Relaxed structures: CaTiO3

Films of CaTiO3 with (001) faces were cut to different thicknesses. Each has the bulk's composition, and bare surfaces. The in-plane lattice was held at the bulk's, and all atoms relaxed.

The (001) surface of CaTiO3 (Pnma), 5.3 Å film, relaxed in r2SCAN (VASP):
20
Lattice="5.4609 0 0 0 7.6398 0 0 0 17.9057" pbc="T T F"
O 1.056 0.064 6.697
O 1.056 3.756 6.697
O 2.965 5.73 7.232
Ca 5.357 5.73 7.241
Ca 5.399 1.91 7.626
O 2.959 1.91 7.719
Ti 2.513 3.876 7.701
Ti 2.513 7.584 7.701
O 4.474 3.973 8.572
O 4.474 7.487 8.572
O 1.743 3.973 9.334
O 1.743 7.487 9.334
O 0.228 1.91 10.186
Ti 5.244 3.876 10.205
Ti 5.244 7.584 10.205
Ca 2.669 1.91 10.279
O 0.235 5.73 10.673
Ca 2.627 5.73 10.665
O 3.787 0.064 11.209
O 3.787 3.756 11.209

The (001) surface of CaTiO3 (Pnma), 8.0 Å film, relaxed in r2SCAN (VASP):
30
Lattice="5.4609 0 0 0 7.6398 0 0 0 20.5777" pbc="T T F"
O 1.001 0.03 6.679
O 1.001 3.79 6.679
O 3.002 5.73 7.163
Ca 5.33 5.73 7.513
O 2.849 1.91 7.642
Ca 5.3 1.91 7.605
Ti 2.49 3.897 7.605
Ti 2.49 7.563 7.605
O 4.378 3.903 8.682
O 4.378 7.557 8.682
O 1.664 4.132 9.236
O 1.664 7.328 9.236
O 0.249 1.91 9.974
Ca 2.625 1.91 10.118
Ti 0 0 10.289
Ti 0 3.82 10.289
Ca 2.836 5.73 10.46
O 5.212 5.73 10.604
O 3.797 0.312 11.341
O 3.797 3.508 11.341
O 1.083 0.083 11.896
O 1.083 3.737 11.896
O 2.612 5.73 12.936
Ti 2.971 0.077 12.972
Ti 2.971 3.743 12.972
Ca 0.161 5.73 12.972
Ca 0.131 1.91 13.065
O 2.459 1.91 13.414
O 4.46 3.85 13.898
O 4.46 7.61 13.898

The (001) surface of CaTiO3 (Pnma), 10.7 Å film, relaxed in r2SCAN (VASP):
40
Lattice="5.4609 0 0 0 7.6398 0 0 0 23.2497" pbc="T T F"
O 1.01 0.059 6.658
O 1.01 3.761 6.658
O 2.968 5.73 7.163
Ca 5.348 5.73 7.341
O 2.934 1.91 7.61
Ca 5.315 1.91 7.566
Ti 2.496 3.868 7.607
Ti 2.496 7.591 7.607
O 4.419 3.999 8.647
O 4.419 7.461 8.647
O 1.721 4.054 9.238
O 1.721 7.405 9.238
O 0.2 1.91 9.889
Ti 5.384 0.011 10.224
Ti 5.384 3.809 10.224
Ca 2.535 1.91 10.318
Ca 2.934 5.73 10.323
O 5.407 5.73 10.611
O 3.915 0.282 11.364
O 3.915 3.538 11.364
O 1.185 0.282 11.886
O 1.185 3.538 11.886
O 2.677 5.73 12.639
Ca 5.265 1.91 12.932
Ca 0.203 5.73 12.927
Ti 2.653 0.011 13.026
Ti 2.653 3.809 13.026
O 2.93 1.91 13.36
O 4.452 4.054 14.012
O 4.452 7.405 14.012
O 1.689 3.999 14.603
O 1.689 7.461 14.603
O 0.203 1.91 15.639
Ti 5.226 3.868 15.643
Ti 5.226 7.591 15.643
Ca 2.584 1.91 15.684
Ca 2.618 5.73 15.908
O 0.238 5.73 16.087
O 3.741 0.059 16.591
O 3.741 3.761 16.591
